Relaxed structures: Sr4Ca3

The outermost plane of Ca on both faces of a (110) film of Sr4Ca3 was replaced by Sc, Y or Ba. The film has 21 atoms in its cell. They relaxed, at the in-plane lattice that an earlier step gave it.

A (110) film of Sr4Ca3, about 10 Å thick ({110} on the underlying cubic axes), relaxed in PBEsol:
21
Lattice="15.8771 0.003 0 -1.318 6.3307 0 0 0 19.4698" pbc="T T F"
Sr 10.735 2.235 6.549
Sr 3.824 4.099 6.549
Sr 2.139 0.445 6.575
Sr 12.42 5.888 6.575
Ca 6.634 1.381 6.724
Ca -0.659 3.165 6.711
Ca 7.925 4.953 6.724
Ca 0 0 9.735
Sr 4.442 0.925 9.735
Ca 8.634 1.798 9.735
Sr 13.034 2.714 9.735
Sr 1.525 3.62 9.735
Ca 5.925 4.536 9.735
Sr 10.117 5.409 9.735
Ca 6.634 1.381 12.745
Ca 7.925 4.953 12.745
Ca -0.659 3.165 12.759
Sr 2.139 0.445 12.895
Sr 10.735 2.235 12.92
Sr 3.824 4.099 12.92
Sr 12.42 5.888 12.895

A (110) film of Sr4Ca3, about 10 Å thick ({110} on the underlying cubic axes), with Sc for the outermost Ca, relaxed in PBEsol:
21
Lattice="15.8771 0.003 0 -1.318 6.3307 0 0 0 19.3711" pbc="T T F"
Sr 10.339 2.153 6.368
Sr 4.22 4.181 6.368
Sr 2.193 0.457 6.736
Sr 12.366 5.877 6.736
Sc 6.853 1.427 6.896
Sc 7.706 4.907 6.896
Sc -0.659 3.165 7.997
Ca 0 0 9.686
Sr 4.737 0.986 9.686
Ca 8.564 1.783 9.686
Sr 12.452 2.592 9.686
Sr 2.107 3.741 9.686
Ca 5.995 4.551 9.686
Sr 9.822 5.347 9.686
Sc -0.659 3.165 11.374
Sc 6.853 1.427 12.475
Sc 7.706 4.907 12.475
Sr 2.193 0.457 12.635
Sr 12.366 5.877 12.635
Sr 10.339 2.153 13.003
Sr 4.22 4.181 13.003

A (110) film of Sr4Ca3, about 10 Å thick ({110} on the underlying cubic axes), with Y for the outermost Ca, relaxed in PBEsol:
21
Lattice="15.8771 0.003 0 -1.318 6.3307 0 0 0 19.3711" pbc="T T F"
Sr 10.514 2.189 6.38
Sr 4.045 4.145 6.38
Sr 2.187 0.455 6.645
Sr 12.372 5.878 6.645
Y 6.807 1.417 6.725
Y 7.752 4.916 6.725
Y -0.659 3.165 7.576
Ca 0 0 9.686
Sr 4.674 0.973 9.686
Ca 8.582 1.787 9.686
Sr 12.564 2.616 9.686
Sr 1.995 3.718 9.686
Ca 5.977 4.547 9.686
Sr 9.885 5.361 9.686
Y -0.659 3.165 11.795
Y 6.807 1.417 12.646
Y 7.752 4.916 12.646
Sr 2.187 0.455 12.726
Sr 12.372 5.878 12.726
Sr 10.514 2.189 12.991
Sr 4.045 4.145 12.991

A (110) film of Sr4Ca3, about 10 Å thick ({110} on the underlying cubic axes), with Ba for the outermost Ca, relaxed in PBEsol:
21
Lattice="15.8771 0.003 0 -1.318 6.3307 0 0 0 19.3711" pbc="T T F"
Ba -0.659 3.165 6.246
Ba 6.539 1.361 6.309
Ba 8.02 4.972 6.309
Sr 2.172 0.452 6.537
Sr 12.387 5.882 6.537
Sr 10.843 2.258 6.579
Sr 3.716 4.076 6.579
Ca 0 0 9.686
Sr 4.459 0.928 9.686
Ca 8.578 1.786 9.686
Sr 13.138 2.735 9.686
Sr 1.421 3.598 9.686
Ca 5.981 4.548 9.686
Sr 10.1 5.405 9.686
Sr 2.172 0.452 12.834
Sr 10.843 2.258 12.792
Sr 3.716 4.076 12.792
Sr 12.387 5.882 12.834
Ba 6.539 1.361 13.062
Ba -0.659 3.165 13.125
Ba 8.02 4.972 13.062
